Computed properties of La5Y3S8 (R-3m)

The starting structure is a calculated one from the Alexandria database (agm005710775).

The geometry is from r2SCAN (our DFT code, 500 eV cutoff) under symmetry constraints. Values from PBEsol (our DFT code) and the machine-learned potential PET-MAD-S 1.6+D3(BJ) follow a separate relaxation.

Computing times, on virtual CPUs of a shared Intel Xeon server
Method | k-points | One run
r2SCAN (our DFT code) | 4×4×4 | 85 s on 2 CPUs
r2SCAN (VASP) | 4×4×4 | not given
PBEsol (our DFT code) | 4×4×4 | 1.7 min on 1 CPU
r2SCAN+rVV10 (our DFT code) | 4×4×4 | 70 s on 2 CPUs
HSE06 (VASP) | 2×2×2 | not given
PET-MAD-S 1.6+D3(BJ) | n/a | under 1 s on 1 CPU
One run is the wall time to compute the 16-atom cell from scratch, at fixed geometry with those k-points, plus any analysis of its bands, orbitals and charges, which differs between methods. Semilocal runs correct the energies, forces and stresses of HSE06 (VASP) for a coarse k-mesh, and a single run's time leaves them out.

The formation energy's elemental references include the S8 molecule.

The crystal is trigonal (R-3m). Its primitive cell in fractional coordinates:
a, b, c = 8.186, 8.186, 8.186 Å; α, β, γ = 59.25°, 59.25°, 59.25°
S 0.2574 0.2574 0.2574
S 0.7426 0.7426 0.7426
S 0.7502 0.2655 0.7502
S 0.2498 0.7345 0.2498
S 0.7502 0.7502 0.2655
S 0.2498 0.2498 0.7345
S 0.2655 0.7502 0.7502
S 0.7345 0.2498 0.2498
Y 0.5 0.5 0
Y 0 0.5 0.5
Y 0.5 0 0.5
La 0 0 0
La 0.5 0.5 0.5
La 0 0 0.5
La 0.5 0 0
La 0 0.5 0

La has 6 S at 2.88 to 2.97 Å; Y has 6 S at 2.79 Å.

Property | Method and value
Formation energy (eV/atom) | r2SCAN gives −2.392, PBEsol gives −2.212, PET-MAD-S 1.6+D3(BJ) gives −2.475
Bulk modulus (GPa) | PBEsol gives 94, PET-MAD-S 1.6+D3(BJ) gives 82
Shear modulus (GPa) | PBEsol gives 46, PET-MAD-S 1.6+D3(BJ) gives 40

The hybrid HSE06 in our DFT code has no result, as its electronic state failed the program's own checks.

At 0 K, PBEsol finds no imaginary vibration at the zone centre.